Relaxed structures: AgCu4Bi

In AgCu4Bi, one Cu atom in 16 was replaced by Ni or Pd. All runs used one cell of 24 atoms, in which the atoms and the lattice relaxed.

AgCu4Bi (F-43m), relaxed in r2SCAN+rVV10:
{"group": "F-43m", "cell": {"a": 7.08}, "sites": [["Ag", "4a", 0, 0, 0], ["Bi", "4c", 0.25, 0.25, 0.25], ["Cu", "16e", 0.1259, 0.1259, 0.6259]]}

Ni substituting for Cu in AgCu4Bi (F-43m), 1 in 16, relaxed in r2SCAN:
{"group": "R3m", "cell": {"a": 10.018, "c": 12.388}, "sites": [["Ag", "3a", 0, 0, 0.0027], ["Ag", "9b", 0.1667, 0.3334, 0.3313], ["Bi", "3a", 0, 0, 0.7523], ["Bi", "9b", 0.171, 0.3421, 0.0815], ["Cu", "9b", 0.0001, 0.5001, 0.3745], ["Cu", "9b", 0.0838, 0.1677, 0.5427], ["Cu", "9b", 0.1647, 0.0823, 0.208], ["Cu", "18c", 0.0837, 0.416, 0.5427], ["Ni", "3a", 0, 0, 0.3746]]}

Ni substituting for Cu in AgCu4Bi (F-43m), 1 in 16, relaxed in PBEsol:
{"group": "R3m", "cell": {"a": 9.954, "c": 12.292}, "sites": [["Ag", "3a", 0, 0, 0.0021], ["Ag", "9b", 0.0001, 0.5001, 0.9984], ["Bi", "3a", 0, 0, 0.7516], ["Bi", "9b", 0.1707, 0.3413, 0.0818], ["Cu", "9b", 0.0838, 0.1676, 0.5427], ["Cu", "9b", 0.1648, 0.0824, 0.2079], ["Cu", "9b", 0.1667, 0.3334, 0.7079], ["Cu", "18c", 0.0837, 0.4161, 0.5426], ["Ni", "3a", 0, 0, 0.3745]]}

Ni substituting for Cu in AgCu4Bi (F-43m), 1 in 16, relaxed in r2SCAN+rVV10:
{"group": "R3m", "cell": {"a": 9.965, "c": 12.318}, "sites": [["Ag", "3a", 0, 0, 0.0023], ["Ag", "9b", 0, 0.5, 0.9982], ["Bi", "3a", 0, 0, 0.752], ["Bi", "9b", 0.1708, 0.3416, 0.0816], ["Cu", "9b", 0, 0.5, 0.3746], ["Cu", "9b", 0.0838, 0.1677, 0.5427], ["Cu", "9b", 0.1648, 0.0824, 0.2079], ["Cu", "18c", 0.0837, 0.416, 0.5427], ["Ni", "3a", 0, 0, 0.3746]]}

Ni substituting for Cu in AgCu4Bi (F-43m), 1 in 16, relaxed in HSE06:
{"group": "R3m", "cell": {"a": 10.098, "c": 12.535}, "sites": [["Ag", "3a", 0, 0, 0.0032], ["Ag", "9b", 0.0003, 0.5002, 0.9976], ["Bi", "3a", 0, 0, 0.7528], ["Bi", "9b", 0.1719, 0.3438, 0.081], ["Cu", "9b", 0.0007, 0.5003, 0.3746], ["Cu", "9b", 0.0837, 0.1674, 0.5425], ["Cu", "9b", 0.1646, 0.0823, 0.2081], ["Cu", "18c", 0.0836, 0.4159, 0.543], ["Ni", "3a", 0, 0, 0.3749]]}

Pd substituting for Cu in AgCu4Bi (F-43m), 1 in 16, relaxed in r2SCAN:
{"group": "R3m", "cell": {"a": 10.043, "c": 12.535}, "sites": [["Ag", "3a", 0, 0, 0.0001], ["Ag", "9b", 0.1679, 0.3357, 0.3308], ["Bi", "3a", 0, 0, 0.7537], ["Bi", "9b", 0.1688, 0.3375, 0.082], ["Cu", "9b", 0.0001, 0.5, 0.3746], ["Cu", "9b", 0.0844, 0.1689, 0.5484], ["Cu", "9b", 0.1662, 0.0831, 0.202], ["Cu", "18c", 0.0837, 0.4161, 0.5431], ["Pd", "3a", 0, 0, 0.3744]]}

Pd substituting for Cu in AgCu4Bi (F-43m), 1 in 16, relaxed in PBEsol:
{"group": "R3m", "cell": {"a": 9.977, "c": 12.433}, "sites": [["Ag", "3a", 0, 0, 0], ["Ag", "9b", 0.1678, 0.3357, 0.3313], ["Bi", "3a", 0, 0, 0.7535], ["Bi", "9b", 0.1689, 0.3379, 0.082], ["Cu", "9b", 0.0844, 0.1687, 0.5482], ["Cu", "9b", 0.1662, 0.0831, 0.202], ["Cu", "9b", 0.1667, 0.3333, 0.7079], ["Cu", "18c", 0.0836, 0.4161, 0.543], ["Pd", "3a", 0, 0, 0.3742]]}

Pd substituting for Cu in AgCu4Bi (F-43m), 1 in 16, relaxed in r2SCAN+rVV10:
{"group": "R3m", "cell": {"a": 9.991, "c": 12.462}, "sites": [["Ag", "3a", 0, 0, 0.9998], ["Ag", "9b", 0.1678, 0.3356, 0.3311], ["Bi", "3a", 0, 0, 0.7536], ["Bi", "9b", 0.1686, 0.3373, 0.0821], ["Cu", "9b", 0, 0.5, 0.3746], ["Cu", "9b", 0.0844, 0.1688, 0.5483], ["Cu", "9b", 0.1663, 0.0831, 0.202], ["Cu", "18c", 0.0837, 0.4161, 0.543], ["Pd", "3a", 0, 0, 0.3744]]}

Pd substituting for Cu in AgCu4Bi (F-43m), 1 in 16, relaxed in HSE06:
{"group": "R3m", "cell": {"a": 10.128, "c": 12.669}, "sites": [["Ag", "3a", 0, 0, 0.0004], ["Ag", "9b", 0.1673, 0.3346, 0.3307], ["Bi", "3a", 0, 0, 0.7535], ["Bi", "9b", 0.1693, 0.3385, 0.0817], ["Cu", "9b", 0.0004, 0.5002, 0.3746], ["Cu", "9b", 0.0843, 0.1687, 0.5476], ["Cu", "9b", 0.1662, 0.0831, 0.2028], ["Cu", "18c", 0.0838, 0.4162, 0.5432], ["Pd", "3a", 0, 0, 0.3746]]}
